Relaxed structures: Ta3NbO10

In Ta3NbO10, every O atom was replaced by S or Se. Each began in the structure of Ta3NbO10, and the atoms and the lattice relaxed within its symmetry.

Ta3NbSe10 (Pm), unstable to distortion according to a learned potential, relaxed in PBEsol (VASP):
{"group": "Pm", "cell": {"a": 5.001, "b": 5.034, "c": 15.306, "beta": 90.49}, "sites": [["Nb", "1a", 0.2692, 0, 0.4263], ["Se", "1a", 0.2287, 0, 0.5957], ["Se", "1a", 0.2498, 0, 0.9299], ["Se", "1a", 0.2603, 0, 0.2605], ["Se", "1a", 0.7421, 0, 0.7389], ["Se", "1a", 0.7514, 0, 0.0698], ["Se", "1a", 0.7707, 0, 0.406], ["Se", "1b", 0.2516, 0.5, 0.0975], ["Se", "1b", 0.3206, 0.5, 0.4433], ["Se", "1b", 0.6723, 0.5, 0.5562], ["Se", "1b", 0.7495, 0.5, 0.9019], ["Ta", "1a", 0.2518, 0, 0.1048], ["Ta", "1a", 0.7329, 0, 0.574], ["Ta", "1a", 0.7491, 0, 0.8953]]}
